Relaxed structures: SrHfO3

Films of SrHfO3 with (100) faces were cut to different thicknesses. Each has the bulk's composition, and bare surfaces. The in-plane lattice was held at the bulk's, and all atoms relaxed.

SrHfO3 (Pnma), relaxed in r2SCAN+D3(BJ)-ATM:
{"group": "Pnma", "cell": {"a": 5.786, "b": 8.149, "c": 5.758}, "sites": [["Hf", "4b", 0, 0, 0.5], ["O", "4c", 0.0153, 0.75, 0.5699], ["O", "8d", 0.2171, 0.5367, 0.217], ["Sr", "4c", 0.0267, 0.25, 0.9943]]}

The (100) surface of SrHfO3 (Pnma), 5.8 Å film, relaxed in r2SCAN:
20
Lattice="8.1624 0 0 0 5.7672 0 0 0 18.3864" pbc="T T F"
O 4.188 1.288 6.818
O 8.056 1.288 6.818
Sr 2.041 0.227 7.16
Sr 6.122 5.626 7.427
O 6.122 3.165 7.932
Hf 4.136 2.665 8.169
Hf 8.108 2.665 8.169
O 2.041 2.499 8.279
O 0.27 4.706 8.435
O 3.811 4.706 8.435
O 4.351 1.823 9.951
O 7.892 1.823 9.951
O 6.122 5.383 10.108
Hf 0.054 5.549 10.218
Hf 4.027 5.549 10.218
O 2.041 0.281 10.454
Sr 2.041 2.742 10.96
Sr 6.122 3.11 11.226
O 0.106 4.171 11.569
O 3.975 4.171 11.569

The (100) surface of SrHfO3 (Pnma), 5.8 Å film, relaxed in r2SCAN+D3(BJ)-ATM:
20
Lattice="8.1527 0 0 0 5.7583 0 0 0 18.3864" pbc="T T F"
O 4.183 1.286 6.816
O 8.047 1.286 6.816
Sr 2.038 0.224 7.158
Sr 6.115 5.618 7.428
O 6.115 3.161 7.931
Hf 4.13 2.661 8.169
Hf 8.099 2.661 8.169
O 2.038 2.494 8.281
O 0.272 4.7 8.435
O 3.805 4.7 8.435
O 4.348 1.821 9.951
O 7.881 1.821 9.951
O 6.115 5.373 10.106
Hf 0.054 5.541 10.218
Hf 4.022 5.541 10.218
O 2.038 0.282 10.455
Sr 2.038 2.739 10.959
Sr 6.115 3.103 11.228
O 0.106 4.165 11.57
O 3.97 4.165 11.57

The (100) surface of SrHfO3 (Pnma), 8.7 Å film, relaxed in r2SCAN:
30
Lattice="8.1624 0 0 0 5.7672 0 0 0 21.2768" pbc="T T F"
O 0.035 1.025 6.824
O 4.046 1.025 6.824
O 6.122 3.134 7.366
Sr 6.122 5.654 7.565
Sr 2.041 5.65 7.702
Hf 4.144 2.676 7.803
Hf 8.1 2.676 7.803
O 2.041 3.007 7.822
O 4.189 4.566 8.938
O 8.054 4.566 8.938
O 4.364 1.746 9.517
O 7.88 1.746 9.517
O 2.041 0.213 10.306
Sr 2.041 2.782 10.516
Hf 0 0 10.638
Hf 4.081 0 10.638
Sr 6.122 2.985 10.761
O 6.122 5.554 10.971
O 0.282 4.021 11.76
O 3.799 4.021 11.76
O 0.108 1.201 12.339
O 3.973 1.201 12.339
O 6.122 2.76 13.455
Hf 0.063 3.091 13.474
Hf 4.018 3.091 13.474
Sr 6.122 0.118 13.575
Sr 2.041 0.113 13.712
O 2.041 2.633 13.91
O 4.116 4.742 14.453
O 8.127 4.742 14.453

The (100) surface of SrHfO3 (Pnma), 8.7 Å film, relaxed in PBEsol:
30
Lattice="8.1266 0 0 0 5.7381 0 0 0 21.2768" pbc="T T F"
O 0.036 0.998 6.847
O 4.028 0.998 6.847
O 6.095 3.127 7.348
Sr 6.095 5.615 7.577
Sr 2.032 5.614 7.721
Hf 4.131 2.66 7.81
Hf 8.059 2.66 7.81
O 2.032 2.995 7.83
O 4.18 4.541 8.944
O 8.01 4.541 8.944
O 4.363 1.743 9.526
O 7.827 1.743 9.526
O 2.032 0.225 10.284
Sr 2.032 2.762 10.507
Hf 0 0 10.638
Hf 4.063 0 10.638
Sr 6.095 2.976 10.769
O 6.095 5.513 10.993
O 0.3 3.995 11.751
O 3.764 3.995 11.751
O 0.117 1.197 12.333
O 3.947 1.197 12.333
O 6.095 2.743 13.447
Hf 0.067 3.078 13.467
Hf 3.996 3.078 13.467
Sr 6.095 0.124 13.556
Sr 2.032 0.123 13.7
O 2.032 2.611 13.929
O 4.099 4.74 14.429
O 8.091 4.74 14.429

The (100) surface of SrHfO3 (Pnma), 8.7 Å film, relaxed in r2SCAN+D3(BJ)-ATM:
30
Lattice="8.1527 0 0 0 5.7583 0 0 0 21.2768" pbc="T T F"
O 0.033 1.019 6.827
O 4.043 1.019 6.827
O 6.115 3.135 7.367
Sr 6.115 5.648 7.584
Sr 2.038 5.641 7.707
Hf 4.14 2.672 7.803
Hf 8.089 2.672 7.803
O 2.038 3 7.823
O 4.179 4.555 8.943
O 8.05 4.555 8.943
O 4.364 1.741 9.515
O 7.865 1.741 9.515
O 2.038 0.218 10.308
Sr 2.038 2.783 10.51
Hf 0 0 10.638
Hf 4.076 0 10.638
Sr 6.115 2.975 10.767
O 6.115 5.541 10.968
O 0.288 4.017 11.762
O 3.789 4.017 11.762
O 0.103 1.203 12.334
O 3.974 1.203 12.334
O 6.115 2.758 13.454
Hf 0.064 3.086 13.474
Hf 4.013 3.086 13.474
Sr 6.115 0.117 13.57
Sr 2.038 0.11 13.693
O 2.038 2.623 13.91
O 4.11 4.739 14.45
O 8.119 4.739 14.45

The (100) surface of SrHfO3 (Pnma), 11.6 Å film, relaxed in r2SCAN:
40
Lattice="8.1624 0 0 0 5.7672 0 0 0 24.1671" pbc="T T F"
O 4.129 1.065 6.805
O 8.115 1.065 6.805
O 6.122 3.235 7.521
Sr 2.041 5.732 7.506
O 2.041 2.917 7.713
Sr 6.122 5.7 7.719
Hf 4.129 2.701 7.816
Hf 8.115 2.701 7.816
O 0.152 4.624 8.888
O 3.929 4.624 8.888
O 4.298 1.785 9.533
O 7.946 1.785 9.533
Sr 2.041 2.894 10.55
O 6.122 5.47 10.599
Hf 4.087 5.721 10.591
Hf 8.157 5.721 10.591
O 2.041 0.349 10.676
Sr 6.122 2.876 10.896
O 0.242 4.122 11.852
O 3.84 4.122 11.852
O 4.323 1.238 12.315
O 7.921 1.238 12.315
Sr 2.041 5.76 13.271
O 6.122 3.232 13.491
Sr 6.122 0.011 13.617
O 2.041 2.586 13.568
Hf 0.006 2.837 13.576
Hf 4.075 2.837 13.576
O 0.216 4.668 14.634
O 3.865 4.668 14.634
O 4.234 1.74 15.279
O 8.01 1.74 15.279
Sr 2.041 2.816 16.448
Hf 0.048 5.585 16.351
Hf 4.034 5.585 16.351
O 6.122 0.033 16.454
O 2.041 0.352 16.646
Sr 6.122 2.849 16.661
O 0.048 3.948 17.362
O 4.033 3.948 17.362

The (100) surface of SrHfO3 (Pnma), 11.6 Å film, relaxed in PBEsol:
40
Lattice="8.1266 0 0 0 5.7381 0 0 0 24.1671" pbc="T T F"
O 4.128 1.049 6.825
O 8.062 1.049 6.825
Sr 2.032 0.008 7.514
O 6.095 3.25 7.521
O 2.032 2.839 7.749
Hf 4.12 2.689 7.832
Hf 8.069 2.689 7.832
Sr 6.095 5.673 7.762
O 0.192 4.603 8.893
O 3.871 4.603 8.893
O 4.309 1.779 9.548
O 7.881 1.779 9.548
Sr 2.032 2.896 10.506
O 6.095 5.4 10.572
Hf 4.068 5.69 10.597
Hf 8.122 5.69 10.597
O 2.032 0.389 10.69
Sr 6.095 2.856 10.924
O 0.272 4.094 11.848
O 3.791 4.094 11.848
O 4.336 1.225 12.319
O 7.854 1.225 12.319
Sr 2.032 5.725 13.243
O 6.095 3.258 13.477
O 2.032 2.531 13.595
Hf 0.005 2.821 13.57
Hf 4.058 2.821 13.57
Sr 6.095 0.027 13.661
O 0.246 4.648 14.62
O 3.817 4.648 14.62
O 4.256 1.734 15.274
O 7.934 1.734 15.274
Hf 0.057 5.558 16.335
Hf 4.006 5.558 16.335
Sr 2.032 2.804 16.405
O 6.095 5.708 16.418
O 2.032 0.381 16.646
Sr 6.095 2.877 16.654
O 0.065 3.918 17.342
O 3.999 3.918 17.342

The (100) surface of SrHfO3 (Pnma), 11.6 Å film, relaxed in r2SCAN+D3(BJ)-ATM:
40
Lattice="8.1527 0 0 0 5.7583 0 0 0 24.1671" pbc="T T F"
O 4.125 1.06 6.812
O 8.104 1.06 6.812
O 6.115 3.234 7.526
Sr 2.038 5.727 7.518
O 2.038 2.907 7.722
Sr 6.115 5.693 7.735
Hf 4.125 2.698 7.82
Hf 8.104 2.698 7.82
O 0.155 4.614 8.895
O 3.921 4.614 8.895
O 4.297 1.782 9.537
O 7.932 1.782 9.537
Sr 2.038 2.893 10.549
O 6.115 5.457 10.602
Hf 4.082 5.713 10.595
Hf 8.147 5.713 10.595
O 2.038 0.353 10.677
Sr 6.115 2.873 10.899
O 0.244 4.115 11.853
O 3.832 4.115 11.853
O 4.321 1.236 12.315
O 7.908 1.236 12.315
Sr 2.038 5.752 13.268
O 6.115 3.232 13.49
Sr 6.115 0.014 13.618
O 2.038 2.578 13.565
Hf 0.006 2.834 13.572
Hf 4.071 2.834 13.572
O 0.221 4.661 14.631
O 3.855 4.661 14.631
O 4.231 1.735 15.272
O 7.998 1.735 15.272
Hf 0.049 5.577 16.347
Hf 4.028 5.577 16.347
O 6.115 0.028 16.445
Sr 2.038 2.814 16.432
O 2.038 0.355 16.641
Sr 6.115 2.847 16.649
O 0.049 3.939 17.355
O 4.027 3.939 17.355
